Relaxed structures: MoTiC2

Films of MoTiC2 with (11-20) faces were cut to different thicknesses. Each has the bulk's composition, and bare surfaces. The in-plane lattice was held at the bulk's, and all atoms relaxed.

The (11-20) surface of MoTiC2 (P-6m2), 3.6 Å film, relaxed in PBEsol:
8
Lattice="4.2353 0 0 0 6.1811 0 0 0 14.7844" pbc="T T F"
C 2.361 1.062 6.336
Mo 0.244 0.945 6.558
C 0.244 5.145 6.644
Ti 2.361 5.21 6.706
C 0.244 2.054 8.14
Ti 2.361 2.119 8.078
Mo 0.244 4.036 8.226
C 2.361 4.153 8.448

The (11-20) surface of MoTiC2 (P-6m2), 3.6 Å film, relaxed in r2SCAN:
8
Lattice="4.2692 0 0 0 6.2116 0 0 0 14.7844" pbc="T T F"
C 2.38 1.069 6.338
Mo 0.245 0.948 6.56
C 0.245 5.167 6.646
Ti 2.38 5.24 6.703
C 0.245 2.061 8.138
Ti 2.38 2.134 8.081
Mo 0.245 4.053 8.225
C 2.38 4.175 8.446

The (11-20) surface of MoTiC2 (P-6m2), 5.4 Å film, relaxed in PBEsol (doubtful: the cells may differ in a second way, such as a distortion that only some of them made, so their differences needn't come from the stated change):
12
Lattice="4.2353 0 0 0 6.1811 0 0 0 16.5688" pbc="T T F"
C 2.361 1.138 6.208
Mo 0.244 1.046 6.41
C 0.244 5.345 6.821
Ti 2.361 5.342 6.82
C 0.244 1.718 8.284
Ti 2.361 1.817 8.284
Mo 0.244 3.941 8.284
C 2.361 3.869 8.284
C 0.244 5.345 9.748
Ti 2.361 5.342 9.749
Mo 0.244 1.046 10.159
C 2.361 1.138 10.361

The (11-20) surface of MoTiC2 (P-6m2), 5.4 Å film, relaxed in r2SCAN (doubtful: the cells may differ in a second way, such as a distortion that only some of them made, so their differences needn't come from the stated change):
12
Lattice="4.2692 0 0 0 6.2116 0 0 0 16.5688" pbc="T T F"
C 2.38 1.139 6.203
Mo 0.245 1.042 6.405
C 0.245 5.363 6.795
Ti 2.38 5.37 6.814
C 0.245 1.737 8.284
Ti 2.38 1.834 8.284
C 2.38 3.895 8.284
Mo 0.245 3.977 8.284
C 0.245 5.363 9.773
Ti 2.38 5.37 9.755
Mo 0.245 1.042 10.164
C 2.38 1.139 10.366

The (11-20) surface of MoTiC2 (P-6m2), 7.1 Å film, relaxed in PBEsol:
16
Lattice="4.2353 0 0 0 6.1811 0 0 0 18.3531" pbc="T T F"
C 2.361 1.04 6.371
Mo 0.244 0.926 6.613
C 0.244 5.16 6.616
Ti 2.361 5.18 6.583
C 0.244 2.069 8.242
Ti 2.361 2.077 8.214
Mo 0.244 4.126 8.333
C 2.361 4.147 8.331
Mo 0.244 1.035 10.021
C 2.361 1.056 10.022
C 0.244 5.16 10.112
Ti 2.361 5.168 10.14
C 0.244 2.069 11.737
Mo 0.244 4.017 11.74
Ti 2.361 2.089 11.77
C 2.361 4.13 11.982

The (11-20) surface of MoTiC2 (P-6m2), 7.1 Å film, relaxed in r2SCAN:
16
Lattice="4.2692 0 0 0 6.2116 0 0 0 18.3531" pbc="T T F"
C 2.38 1.035 6.379
Mo 0.245 0.924 6.611
C 0.245 5.182 6.593
Ti 2.38 5.201 6.555
C 0.245 2.082 8.243
Ti 2.38 2.094 8.214
Mo 0.245 4.152 8.321
C 2.38 4.177 8.318
Mo 0.245 1.046 10.033
C 2.38 1.071 10.035
C 0.245 5.188 10.11
Ti 2.38 5.2 10.139
Mo 0.245 4.03 11.742
C 0.245 2.076 11.76
Ti 2.38 2.095 11.798
C 2.38 4.141 11.974
